Relaxed structures: ZrPdAl5

In ZrPdAl5, one Pd atom in 4 was replaced by Ni or Pt. All runs used one cell of 28 atoms, in which the atoms and the lattice relaxed.

ZrPdAl5 (P4/mmm), relaxed in HSEsol:
{"group": "P4/mmm", "cell": {"a": 4.189, "c": 6.707}, "sites": [["Al", "1c", 0.5, 0.5, 0], ["Al", "4i", 0, 0.5, 0.2929], ["Pd", "1b", 0, 0, 0.5], ["Zr", "1a", 0, 0, 0]]}

Ni substituting for Pd in ZrPdAl5 (P4/mmm), 1 in 4, relaxed in r2SCAN:
{"group": "I4/mmm", "cell": {"a": 8.381, "c": 13.452}, "sites": [["Al", "8f", 0.25, 0.25, 0.25], ["Al", "16n", 0, 0.243, 0.3994], ["Al", "16n", 0, 0.2506, 0.1039], ["Ni", "2b", 0, 0, 0.5], ["Pd", "2a", 0, 0, 0], ["Pd", "4c", 0, 0.5, 0], ["Zr", "4d", 0, 0.5, 0.25], ["Zr", "4e", 0, 0, 0.2493]]}

Ni substituting for Pd in ZrPdAl5 (P4/mmm), 1 in 4, relaxed in PBEsol:
{"group": "I4/mmm", "cell": {"a": 8.355, "c": 13.413}, "sites": [["Al", "8f", 0.25, 0.25, 0.25], ["Al", "16n", 0, 0.2431, 0.3992], ["Al", "16n", 0, 0.2506, 0.104], ["Ni", "2b", 0, 0, 0.5], ["Pd", "2a", 0, 0, 0], ["Pd", "4c", 0, 0.5, 0], ["Zr", "4d", 0, 0.5, 0.25], ["Zr", "4e", 0, 0, 0.2493]]}

Ni substituting for Pd in ZrPdAl5 (P4/mmm), 1 in 4, relaxed in HSE06:
{"group": "I4/mmm", "cell": {"a": 8.374, "c": 13.459}, "sites": [["Al", "8f", 0.25, 0.25, 0.25], ["Al", "16n", 0, 0.2429, 0.3996], ["Al", "16n", 0, 0.2507, 0.1037], ["Ni", "2b", 0, 0, 0.5], ["Pd", "2a", 0, 0, 0], ["Pd", "4c", 0, 0.5, 0], ["Zr", "4d", 0, 0.5, 0.25], ["Zr", "4e", 0, 0, 0.2491]]}

Pt substituting for Pd in ZrPdAl5 (P4/mmm), 1 in 4, relaxed in r2SCAN:
{"group": "I4/mmm", "cell": {"a": 8.432, "c": 13.496}, "sites": [["Al", "8f", 0.25, 0.25, 0.25], ["Al", "16n", 0, 0.2498, 0.1036], ["Al", "16n", 0, 0.2505, 0.3962], ["Pd", "2a", 0, 0, 0], ["Pd", "4c", 0, 0.5, 0], ["Pt", "2b", 0, 0, 0.5], ["Zr", "4d", 0, 0.5, 0.25], ["Zr", "4e", 0, 0, 0.2497]]}

Pt substituting for Pd in ZrPdAl5 (P4/mmm), 1 in 4, relaxed in PBEsol:
{"group": "I4/mmm", "cell": {"a": 8.413, "c": 13.435}, "sites": [["Al", "8f", 0.25, 0.25, 0.25], ["Al", "16n", 0, 0.2498, 0.1038], ["Al", "16n", 0, 0.2507, 0.3959], ["Pd", "2a", 0, 0, 0], ["Pd", "4c", 0, 0.5, 0], ["Pt", "2b", 0, 0, 0.5], ["Zr", "4d", 0, 0.5, 0.25], ["Zr", "4e", 0, 0, 0.2498]]}

Pt substituting for Pd in ZrPdAl5 (P4/mmm), 1 in 4, relaxed in HSEsol:
{"group": "I4/mmm", "cell": {"a": 8.38, "c": 13.421}, "sites": [["Al", "8f", 0.25, 0.25, 0.25], ["Al", "16n", 0, 0.2497, 0.1034], ["Al", "16n", 0, 0.2507, 0.3964], ["Pd", "2a", 0, 0, 0], ["Pd", "4c", 0, 0.5, 0], ["Pt", "2b", 0, 0, 0.5], ["Zr", "4d", 0, 0.5, 0.25], ["Zr", "4e", 0, 0, 0.2499]]}

Pt substituting for Pd in ZrPdAl5 (P4/mmm), 1 in 4, relaxed in HSE06:
{"group": "I4/mmm", "cell": {"a": 8.425, "c": 13.502}, "sites": [["Al", "8f", 0.25, 0.25, 0.25], ["Al", "16n", 0, 0.2497, 0.1034], ["Al", "16n", 0, 0.2506, 0.3965], ["Pd", "2a", 0, 0, 0], ["Pd", "4c", 0, 0.5, 0], ["Pt", "2b", 0, 0, 0.5], ["Zr", "4d", 0, 0.5, 0.25], ["Zr", "4e", 0, 0, 0.2498]]}
